Crystal record: Sr2MnGe2O7 (P-421m)

The starting structure is Crystallography Open Database 4328646.

VASP relaxed the atoms and the lattice in PBE+U, with PBE PAW potentials (O, Mn_pv, Ge_d, Sr_sv), a 520 eV cutoff, Gaussian smearing of 0.05 eV, U = 3.9 eV on Mn d and 3×3×4 k-points along the computed cell's own vectors. r2SCAN was run once at that geometry, with no U, from the same starting spins. The spins are collinear and spin–orbit coupling is left out, so no moment has an orbital part. An atom's moment is the part within a sphere round it, so the atoms' moments needn't add up to the cell's. In a test, such moments on V to Ni lay typically 0.2 to 0.4 μB from measured ordered moments. In a test, a search of spin orders like the one below ended with antiparallel spins for three in four known antiferromagnets, and with parallel ones for seven in eight ferromagnets.

Computing times, on virtual CPUs of a shared server
Method | k-points | Work | Runs | Total CPU time
PBE+U (VASP) | 3×3×4 | 1 cell of 24 atoms, relaxed | 4 | 64 min
r2SCAN (VASP) | 3×3×4 | 1 cell of 24 atoms, fixed geometry | 1 | 42 min
A total includes any relaxation, mostly from another method's geometry, and further runs for band edges, spin states, other properties or references, whose cells and meshes can differ.

The PBE+U formation energy is against the pure elements, each relaxed by the same method but with no U on Mn. It includes the fitted corrections of Wang et al. (2021) that the Materials Project uses: −0.687 eV for each O and −1.668 eV for each Mn. In a test on known compounds, such values lay typically 0.05 eV per atom from measured enthalpies, and over 0.18 in one case of ten. It doesn't show whether the crystal is stable against other compounds.

The crystal is tetragonal (P-421m). Its 24-atom cell in fractional coordinates:
a, b, c = 8.391, 8.391, 5.399 Å; α, β, γ = 90°, 90°, 90°
O 0 0.5 0.1914
O 0.5 0 0.8086
O 0.6391 0.1391 0.2653
O 0.1391 0.3609 0.7347
O 0.3609 0.8609 0.2653
O 0.8609 0.6391 0.7347
O 0.0811 0.184 0.2178
O 0.184 0.9189 0.7822
O 0.9189 0.816 0.2178
O 0.816 0.0811 0.7822
O 0.5811 0.316 0.7822
O 0.684 0.5811 0.2178
O 0.4189 0.684 0.7822
O 0.316 0.4189 0.2178
Mn 0 0 0
Mn 0.5 0.5 0
Ge 0.641 0.141 0.9425
Ge 0.141 0.359 0.0575
Ge 0.359 0.859 0.9425
Ge 0.859 0.641 0.0575
Sr 0.167 0.667 0.5056
Sr 0.667 0.833 0.4944
Sr 0.833 0.333 0.5056
Sr 0.333 0.167 0.4944

Spin moments in μB, in the same order of atoms:
PBE+U: 0.00 0.00 0.00 0.00 0.00 0.00 0.02 0.02 0.02 0.02 −0.02 −0.02 −0.02 −0.02 4.58 −4.58 0.00 0.00 0.00 0.00 0.00 0.00 0.00 0.00
r2SCAN: 0.00 0.00 0.00 0.00 0.00 0.00 0.04 0.04 0.04 0.04 −0.04 −0.04 −0.04 −0.04 4.48 −4.48 0.00 0.00 0.00 0.00 0.00 0.00 0.00 0.00

Net spin moment of the 24-atom cell: PBE+U gives 0.00 μB, r2SCAN gives 0.00 μB
Formation energy: PBE+U gives −2.624 eV/atom
Volume: PBE+U gives 15.84 Å³ per atom

In PBE+U the state given has antiparallel spins that cancel, and a gap at the computed k-points. Its spins started with sizes of 5 μB on Mn. The crystal was first relaxed from a start with parallel spins, and one other pattern of signs was then tried at that geometry. That lay 2 meV per atom of Mn below the first state, so it was relaxed in its turn and is the one given. The first had parallel spins, with a net moment of 10.00 μB for this cell. So small a difference leaves the true order open. The relaxation kept the symmetry of the atoms and their starting spins. Any distortions of under 0.02 Å were then averaged out.

The measured lattice constant a is 8.2871 Å at 295 K (Endo, 2018; one of 2 reports), while PBE+U gives 8.391 Å. The measured lattice constant c is 5.3189 Å at 295 K (Endo, 2018; one of 2 reports), while PBE+U gives 5.399 Å. The measured ordered moment of Mn is 3.99 μB at 2 K (Endo, 2018; one of 2 reports; it includes the orbital moment), while PBE+U gives 4.58 μB.